Crystal record: SbLiS2 (P63/mmc)

This crystal was derived from NbSnS2 (P63/mmc) by replacing Nb by Sb, then replacing Sn by Li.

Method
Structure relaxed by PBEsol in the program VASP. Also run on that structure: the hybrid HSE06 (our DFT code). Relaxed separately: the machine-learned potential PET-OMat-S.

Computing times, on virtual CPUs of a shared Intel Xeon (Granite Rapids) server
Method | k-points | One run
PBEsol (VASP) | 12×12×2 | not given
r2SCAN+SOC (our DFT code) | 12×12×2 | 5.8 min on 1 CPU
HSE06 (our DFT code) | 7×7×1 | 2.9 min on 1 CPU
PET-OMat-S | n/a | under 1 s on 1 CPU
One run is the wall time to compute the 8-atom cell from scratch, at fixed geometry with those k-points, plus any analysis of its bands, orbitals and charges, which differs between methods.

A machine-learned potential finds that this structure, once disturbed, distorts and gains at least 192 meV per atom. The formation energy's elemental references include the S8 molecule.

Properties
Property | Method and value
Band gap (eV) | PBEsol gives 1.19, HSE06 gives 1.78
Formation energy (eV/atom) | PBEsol gives −0.405, PET-OMat-S gives −0.405
Volume per atom (Å³) | PBEsol gives 25.14, PET-OMat-S gives 26.13
Harmonic-mean electron mass (m_e) | PBEsol gives 0.723

In PBEsol the gap is indirect; the valence edge is mainly S p; the conduction edge is mainly Sb p and S p.

Experiment
A sample of this composition has been made, with a cell that fits C2/c (Huber et al., 2014).

Stability
At 0 K, PET-OMat-S finds it unstable, with imaginary vibration at the zone centre (down to 153i cm⁻¹).

Structure
data_SbLiS2
_symmetry_space_group_name_H-M 'P63/mmc'
_symmetry_Int_Tables_number 194
_cell_length_a 3.866
_cell_length_b 3.866
_cell_length_c 15.542
_cell_angle_alpha 90
_cell_angle_beta 90
_cell_angle_gamma 120
loop_
_atom_site_label
_atom_site_fract_x
_atom_site_fract_y
_atom_site_fract_z
S1 0 0 0.1454
Sb1 0.3333 0.6667 0.25
Li1 0 0 0